Relaxed structures: PtAu3

In PtAu3, one Au atom in 24 (site 1 of 3) was replaced by Ni or Pd. All runs used one cell of 32 atoms, in which the atoms and the lattice relaxed.

PtAu3 (Pmm2), relaxed in optPBE-vdW (VASP):
{"group": "Pmm2", "cell": {"a": 2.925, "b": 4.854, "c": 4.966}, "sites": [["Au", "1b", 0, 0.5, 0.6437], ["Au", "1c", 0.5, 0, 0.4849], ["Au", "1d", 0.5, 0.5, 0.1372], ["Pt", "1a", 0, 0, 0.9864]]}

Ni substituting for Au (site 1 of 3) in PtAu3 (Pmm2), 1 in 24, relaxed in r2SCAN (our DFT code):
{"group": "Imm2", "cell": {"a": 9.589, "b": 11.397, "c": 9.805}, "sites": [["Au", "2a", 0, 0, 0.9264], ["Au", "2b", 0, 0.5, 0.4266], ["Au", "2b", 0, 0.5, 0.9269], ["Au", "4d", 0, 0.122, 0.6743], ["Au", "4d", 0, 0.1225, 0.1853], ["Au", "4d", 0, 0.2452, 0.4269], ["Au", "4d", 0, 0.2491, 0.9268], ["Au", "4d", 0, 0.3739, 0.1795], ["Au", "4d", 0, 0.3748, 0.6798], ["Au", "8e", 0.2454, 0.123, 0.5076], ["Au", "8e", 0.25, 0.1254, 0.0103], ["Ni", "2a", 0, 0, 0.4216], ["Pt", "4c", 0.2453, 0, 0.2611], ["Pt", "4c", 0.2493, 0.5, 0.2594], ["Pt", "8e", 0.2491, 0.249, 0.7581]]}

Ni substituting for Au (site 1 of 3) in PtAu3 (Pmm2), 1 in 24, relaxed in PBEsol (our DFT code):
{"group": "Imm2", "cell": {"a": 9.492, "b": 11.305, "c": 9.728}, "sites": [["Au", "2a", 0, 0, 0.9268], ["Au", "2b", 0, 0.5, 0.4267], ["Au", "2b", 0, 0.5, 0.927], ["Au", "4d", 0, 0.1222, 0.6748], ["Au", "4d", 0, 0.1227, 0.1849], ["Au", "4d", 0, 0.2457, 0.427], ["Au", "4d", 0, 0.2492, 0.9271], ["Au", "4d", 0, 0.374, 0.1793], ["Au", "4d", 0, 0.3748, 0.6797], ["Au", "8e", 0.2457, 0.1231, 0.5076], ["Au", "8e", 0.25, 0.1254, 0.0101], ["Ni", "2a", 0, 0, 0.4228], ["Pt", "4c", 0.2458, 0, 0.2608], ["Pt", "4c", 0.2494, 0.5, 0.2591], ["Pt", "8e", 0.2492, 0.2491, 0.7581]]}

Ni substituting for Au (site 1 of 3) in PtAu3 (Pmm2), 1 in 24, relaxed in optPBE-vdW (VASP):
{"group": "Imm2", "cell": {"a": 9.698, "b": 11.579, "c": 9.932}, "sites": [["Au", "2a", 0, 0, 0.9266], ["Au", "2b", 0, 0.5, 0.4264], ["Au", "2b", 0, 0.5, 0.9271], ["Au", "4d", 0, 0.122, 0.6746], ["Au", "4d", 0, 0.1225, 0.1854], ["Au", "4d", 0, 0.2455, 0.4269], ["Au", "4d", 0, 0.249, 0.9269], ["Au", "4d", 0, 0.3737, 0.1794], ["Au", "4d", 0, 0.375, 0.68], ["Au", "8e", 0.2456, 0.123, 0.5074], ["Au", "8e", 0.25, 0.1254, 0.0102], ["Ni", "2a", 0, 0, 0.4223], ["Pt", "4c", 0.2456, 0, 0.2609], ["Pt", "4c", 0.2492, 0.5, 0.2593], ["Pt", "8e", 0.2491, 0.249, 0.758]]}

Ni substituting for Au (site 1 of 3) in PtAu3 (Pmm2), 1 in 24, relaxed in HSE06 (our DFT code):
{"group": "Imm2", "cell": {"a": 9.556, "b": 11.407, "c": 9.822}, "sites": [["Au", "2a", 0, 0, 0.9259], ["Au", "2b", 0, 0.5, 0.4258], ["Au", "2b", 0, 0.5, 0.9261], ["Au", "4d", 0, 0.1223, 0.6743], ["Au", "4d", 0, 0.1224, 0.1848], ["Au", "4d", 0, 0.2455, 0.4263], ["Au", "4d", 0, 0.249, 0.9262], ["Au", "4d", 0, 0.3739, 0.179], ["Au", "4d", 0, 0.3747, 0.6792], ["Au", "8e", 0.2461, 0.123, 0.508], ["Au", "8e", 0.2499, 0.1254, 0.0107], ["Ni", "2a", 0, 0, 0.4219], ["Pt", "4c", 0.2463, 0, 0.2613], ["Pt", "4c", 0.2495, 0.5, 0.2596], ["Pt", "8e", 0.2493, 0.2491, 0.7587]]}

Pd substituting for Au (site 1 of 3) in PtAu3 (Pmm2), 1 in 24, relaxed in r2SCAN (our DFT code):
{"group": "Imm2", "cell": {"a": 9.622, "b": 11.418, "c": 9.82}, "sites": [["Au", "2a", 0, 0, 0.9276], ["Au", "2b", 0, 0.5, 0.4268], ["Au", "2b", 0, 0.5, 0.9274], ["Au", "4d", 0, 0.1236, 0.1833], ["Au", "4d", 0, 0.1244, 0.6795], ["Au", "4d", 0, 0.2484, 0.4276], ["Au", "4d", 0, 0.2497, 0.928], ["Au", "4d", 0, 0.3744, 0.1803], ["Au", "4d", 0, 0.375, 0.6804], ["Au", "8e", 0.2482, 0.1241, 0.5072], ["Au", "8e", 0.25, 0.1252, 0.0086], ["Pd", "2a", 0, 0, 0.4287], ["Pt", "4c", 0.2492, 0, 0.2579], ["Pt", "4c", 0.2499, 0.5, 0.2576], ["Pt", "8e", 0.2497, 0.2496, 0.7572]]}

Pd substituting for Au (site 1 of 3) in PtAu3 (Pmm2), 1 in 24, relaxed in PBEsol (our DFT code):
{"group": "Imm2", "cell": {"a": 9.519, "b": 11.323, "c": 9.749}, "sites": [["Au", "2a", 0, 0, 0.9272], ["Au", "2b", 0, 0.5, 0.4266], ["Au", "2b", 0, 0.5, 0.9271], ["Au", "4d", 0, 0.1237, 0.1824], ["Au", "4d", 0, 0.1244, 0.6788], ["Au", "4d", 0, 0.2485, 0.4272], ["Au", "4d", 0, 0.2497, 0.9276], ["Au", "4d", 0, 0.3745, 0.1797], ["Au", "4d", 0, 0.375, 0.6798], ["Au", "8e", 0.2484, 0.1242, 0.5077], ["Au", "8e", 0.25, 0.1252, 0.009], ["Pd", "2a", 0, 0, 0.4279], ["Pt", "4c", 0.2491, 0, 0.2586], ["Pt", "4c", 0.2499, 0.5, 0.2581], ["Pt", "8e", 0.2497, 0.2496, 0.7577]]}

Pd substituting for Au (site 1 of 3) in PtAu3 (Pmm2), 1 in 24, relaxed in optPBE-vdW (VASP):
{"group": "Imm2", "cell": {"a": 9.726, "b": 11.605, "c": 9.946}, "sites": [["Au", "2a", 0, 0, 0.9275], ["Au", "2b", 0, 0.5, 0.4265], ["Au", "2b", 0, 0.5, 0.9273], ["Au", "4d", 0, 0.1236, 0.1831], ["Au", "4d", 0, 0.1243, 0.6792], ["Au", "4d", 0, 0.2483, 0.4275], ["Au", "4d", 0, 0.2496, 0.9278], ["Au", "4d", 0, 0.3743, 0.1801], ["Au", "4d", 0, 0.375, 0.6803], ["Au", "8e", 0.2482, 0.1241, 0.5073], ["Au", "8e", 0.25, 0.3748, 0.5088], ["Pd", "2a", 0, 0, 0.4284], ["Pt", "4c", 0.2492, 0, 0.2582], ["Pt", "4c", 0.2498, 0.5, 0.2579], ["Pt", "8e", 0.2496, 0.2495, 0.7573]]}

Pd substituting for Au (site 1 of 3) in PtAu3 (Pmm2), 1 in 24, relaxed in HSE06 (our DFT code):
{"group": "Imm2", "cell": {"a": 9.581, "b": 11.439, "c": 9.836}, "sites": [["Au", "2a", 0, 0, 0.9267], ["Au", "2b", 0, 0.5, 0.4259], ["Au", "2b", 0, 0.5, 0.9264], ["Au", "4d", 0, 0.1236, 0.1824], ["Au", "4d", 0, 0.1244, 0.6787], ["Au", "4d", 0, 0.2485, 0.4267], ["Au", "4d", 0, 0.2496, 0.927], ["Au", "4d", 0, 0.3744, 0.1795], ["Au", "4d", 0, 0.3749, 0.6795], ["Au", "8e", 0.2485, 0.1241, 0.508], ["Au", "8e", 0.25, 0.1252, 0.0094], ["Pd", "2a", 0, 0, 0.428], ["Pt", "4c", 0.2497, 0, 0.2586], ["Pt", "4c", 0.2499, 0.5, 0.2584], ["Pt", "8e", 0.2498, 0.2496, 0.7582]]}
